Tetragonal YRu4P2 from first principles

The starting structure is a calculated one from the Alexandria database (agm006027425).

r2SCAN: meta-GGA DFT (our DFT code), gave the structure
HSE06: hybrid DFT (our DFT code), at the r2SCAN geometry
PBEsol: plane-wave DFT (our DFT code), relaxed for itself
PET-MAD-S 1.6: machine-learned potential, relaxed for itself

Computing times, on virtual CPUs of a shared AMD EPYC server
Method | k-points | One run
r2SCAN (our DFT code) | 4×4×8 | 62 s on 1 CPU
r2SCAN (VASP) | 4×4×8 | not given
PBEsol (our DFT code) | 4×4×8 | 30 s on 1 CPU
r2SCAN-L (VASP) | 4×4×8 | not given
r2SCAN (our DFT code, second run) | 4×4×8 | 38 s on 1 CPU
HSE06 (our DFT code) | 4×4×8 | 66 s on 6 CPUs
HSE12s (our DFT code) | 4×4×8 | 97 s on 6 CPUs
PET-MAD-S 1.6 | n/a | under 1 s on 1 CPU
One run is the wall time to compute the 14-atom cell from scratch, at fixed geometry with those k-points, plus any analysis of its bands, orbitals and charges, which differs between methods.

The formation energy's elemental references include orthorhombic P. HSE06 tends to make a metal's bands too wide and its moments too large, so a GGA is often nearer to measurement. The density of states is a broadened average over interpolated bands, and can be 20% or more from the value at the Fermi level itself.

The crystal is tetragonal (P42/mnm). Its primitive cell in POSCAR format:
YRu4P2
1.0
7.4408 0 0
0 7.4408 0
0 0 3.7617
P Y Ru
4 2 8
Direct
0.2746 0.2746 0
0.7254 0.7254 0
0.2254 0.7746 0.5
0.7746 0.2254 0.5
0 0 0
0.5 0.5 0.5
0.164 0.5727 0
0.836 0.4273 0
0.9273 0.664 0.5
0.0727 0.336 0.5
0.664 0.9273 0.5
0.336 0.0727 0.5
0.4273 0.836 0
0.5727 0.164 0

At 0 K, PBEsol finds no imaginary vibration at the zone centre.

Property | r2SCAN | HSE06 | PBEsol | PET-MAD-S 1.6
Formation energy (eV/atom) | −0.770 | n/a | −0.756 | −0.782
Volume per atom (Å³) | 14.88 | n/a | 14.63 | 14.96
Bulk modulus (GPa) | n/a | n/a | 237 | 185
Density of states within 0.4 eV of E_F (states/eV per atom) | 0.72 | 0.54 | 0.75 | n/a
Shear modulus (GPa) | n/a | n/a | 88 | 55
Debye temperature from elasticity (K) | n/a | n/a | 426 | 341

It has no band gap in r2SCAN, and the states at the Fermi level are mainly Ru d. It has none in HSE06 or HSE12s either.